Computed properties of Ta2W3Pb (Cmmm)

This crystal was modelled from V5Sn (Cmmm) by replacing 60% of the V by W in an ordered pattern, then replacing V by Ta, then replacing Sn by Pb.

r2SCAN: meta-GGA DFT (VASP), gave the structure
RPA@r2SCAN: random-phase approximation (VASP), at the r2SCAN geometry
PET-OMAD-S: machine-learned potential, relaxed for itself
BEEF-vdW: plane-wave DFT (VASP), relaxed for itself

Computing times, on virtual CPUs of a shared Intel Xeon server
Method | k-points | One run
r2SCAN (VASP) | 9×9×11 | not given
r2SCAN (GPAW) | 9×9×11 | 5.6 min on 8 CPUs
BEEF-vdW (VASP) | 9×9×11 | not given
RPA@r2SCAN (VASP) | n/a | not given
PET-OMAD-S | n/a | under 1 s on 1 CPU
One run is the wall time to compute the 6-atom cell from scratch, at fixed geometry with those k-points, plus any analysis of its bands, orbitals and charges, which differs between methods. The RPA's time for a cell covers about twenty starts of its program, on the primitive cell and several k-meshes, which count as one run.

The RPA's numerical error is about 5 meV per atom in a crystal with a clear gap and 15 in one without, or at times three times that, so it doesn't resolve smaller differences. BEEF-vdW is a GGA with nonlocal correlation for dispersion forces, fitted with surface chemistry in mind. The density of states is a broadened average over interpolated bands, and can be 20% or more from the value at the Fermi level itself.

Orthorhombic, Cmmm (No. 65), with a = 4.535 Å, b = 13.703 Å, c = 3.398 Å
W 2a (0, 0, 0), 4i (0, 0.3273, 0)
Ta 4j (0, 0.1645, 1/2)
Pb 2c (0, 1/2, 1/2)

Property | r2SCAN | RPA@r2SCAN | PET-OMAD-S | BEEF-vdW
Formation energy (eV/atom) | 0.378 | 0.348 | 0.435 | 0.422
Volume per atom (Å³) | 17.60 | n/a | 17.32 | 17.94
Bulk modulus (GPa) | n/a | n/a | 214 | n/a
Density of states at E_F (states/eV per atom) | 0.55 | n/a | n/a | 0.64

It has no band gap in r2SCAN, and the states at the Fermi level are mainly W d.

At 0 K, PET-OMAD-S finds no imaginary vibration in a supercell of 24 atoms. In r2SCAN it is unstable against its elements.